Relaxed structures: BaMg2AgGa

One point defect at a time was put into BaMg2AgGa: Ag-on-Ga antisite; Ga-on-Ag antisite; Ba vacancy. The perfect cell has 25 atoms. Its lattice was held, and the atoms relaxed.

BaMg2AgGa (I4mm), relaxed in r2SCAN:
{"group": "I4mm", "cell": {"a": 4.757, "c": 11.607}, "sites": [["Ag", "2a", 0, 0, 0.3821], ["Ba", "2a", 0, 0, 0.0002], ["Ga", "2a", 0, 0, 0.6139], ["Mg", "4b", 0, 0.5, 0.2402]]}

BaMg2AgGa (I4mm), relaxed in r2SCAN+D3(BJ)-ATM:
{"group": "I4mm", "cell": {"a": 4.748, "c": 11.442}, "sites": [["Ag", "2a", 0, 0, 0.3817], ["Ba", "2a", 0, 0, 0.0002], ["Ga", "2a", 0, 0, 0.6145], ["Mg", "4b", 0, 0.5, 0.2401]]}

A neutral Ag-on-Ga antisite in BaMg2AgGa (I4mm), 25-atom cell, relaxed in r2SCAN:
{"group": "I4", "cell": {"a": 10.636, "c": 11.607}, "sites": [["Ag", "2a", 0, 0, 0.1743], ["Ag", "2a", 0, 0, 0.4198], ["Ag", "8c", 0.0997, 0.7, 0.6815], ["Ba", "2a", 0, 0, 0.7992], ["Ba", "8c", 0.0981, 0.7018, 0.2988], ["Ga", "8c", 0.1026, 0.699, 0.9106], ["Mg", "4b", 0, 0.5, 0.041], ["Mg", "8c", 0.0991, 0.2032, 0.0385], ["Mg", "8c", 0.1018, 0.2034, 0.5475]]}

A neutral Ag-on-Ga antisite in BaMg2AgGa (I4mm), 25-atom cell, relaxed in PBEsol:
{"group": "I4", "cell": {"a": 10.418, "c": 11.72}, "sites": [["Ag", "2a", 0, 0, 0.176], ["Ag", "2a", 0, 0, 0.4154], ["Ag", "8c", 0.0999, 0.699, 0.6826], ["Ba", "2a", 0, 0, 0.7996], ["Ba", "8c", 0.0985, 0.7022, 0.2988], ["Ga", "8c", 0.1032, 0.6993, 0.9067], ["Mg", "4b", 0, 0.5, 0.0422], ["Mg", "8c", 0.0986, 0.2028, 0.0402], ["Mg", "8c", 0.1015, 0.2026, 0.5484]]}

A neutral Ga-on-Ag antisite in BaMg2AgGa (I4mm), 25-atom cell, relaxed in r2SCAN:
{"group": "I4", "cell": {"a": 10.636, "c": 11.607}, "sites": [["Ag", "8c", 0.0999, 0.6991, 0.8809], ["Ba", "2a", 0, 0, 0.9943], ["Ba", "8c", 0.1023, 0.6998, 0.5004], ["Ga", "2a", 0, 0, 0.3902], ["Ga", "2a", 0, 0, 0.6114], ["Ga", "8c", 0.0989, 0.7022, 0.1123], ["Mg", "4b", 0, 0.5, 0.2395], ["Mg", "8c", 0.098, 0.1964, 0.2446], ["Mg", "8c", 0.1013, 0.2019, 0.7387]]}

A neutral Ga-on-Ag antisite in BaMg2AgGa (I4mm), 25-atom cell, relaxed in PBEsol:
{"group": "I4", "cell": {"a": 10.418, "c": 11.72}, "sites": [["Ag", "8c", 0.0993, 0.6998, 0.8824], ["Ba", "2a", 0, 0, 0.9963], ["Ba", "8c", 0.1019, 0.6989, 0.4999], ["Ga", "2a", 0, 0, 0.3893], ["Ga", "2a", 0, 0, 0.6062], ["Ga", "8c", 0.0991, 0.7021, 0.1079], ["Mg", "4b", 0, 0.5, 0.2419], ["Mg", "8c", 0.0988, 0.198, 0.246], ["Mg", "8c", 0.1012, 0.2008, 0.7405]]}

A neutral Ba vacancy in BaMg2AgGa (I4mm), 25-atom cell, relaxed in r2SCAN:
{"group": "I4", "cell": {"a": 10.636, "c": 11.607}, "sites": [["Ag", "2a", 0, 0, 0.3834], ["Ag", "8c", 0.1015, 0.6963, 0.8838], ["Ba", "8c", 0.102, 0.7003, 0.4998], ["Ga", "2a", 0, 0, 0.6119], ["Ga", "8c", 0.105, 0.6952, 0.1158], ["Mg", "4b", 0, 0.5, 0.2416], ["Mg", "8c", 0.0953, 0.1927, 0.2306], ["Mg", "8c", 0.097, 0.1934, 0.7458]]}

A neutral Ba vacancy in BaMg2AgGa (I4mm), 25-atom cell, relaxed in PBEsol:
{"group": "I4", "cell": {"a": 10.418, "c": 11.72}, "sites": [["Ag", "2a", 0, 0, 0.3841], ["Ag", "8c", 0.1014, 0.6959, 0.8834], ["Ba", "8c", 0.102, 0.7001, 0.4999], ["Ga", "2a", 0, 0, 0.6075], ["Ga", "8c", 0.1037, 0.6971, 0.1082], ["Mg", "4b", 0, 0.5, 0.2432], ["Mg", "8c", 0.0972, 0.1955, 0.2365], ["Mg", "8c", 0.0984, 0.1949, 0.748]]}

A neutral Ba vacancy in BaMg2AgGa (I4mm), 25-atom cell, relaxed in r2SCAN+D3(BJ)-ATM:
{"group": "I4", "cell": {"a": 10.618, "c": 11.442}, "sites": [["Ag", "2a", 0, 0, 0.3825], ["Ag", "8c", 0.1017, 0.6963, 0.8834], ["Ba", "8c", 0.1014, 0.7009, 0.4998], ["Ga", "2a", 0, 0, 0.6126], ["Ga", "8c", 0.1053, 0.6947, 0.1162], ["Mg", "4b", 0, 0.5, 0.2416], ["Mg", "8c", 0.0949, 0.1923, 0.2295], ["Mg", "8c", 0.0966, 0.1932, 0.747]]}
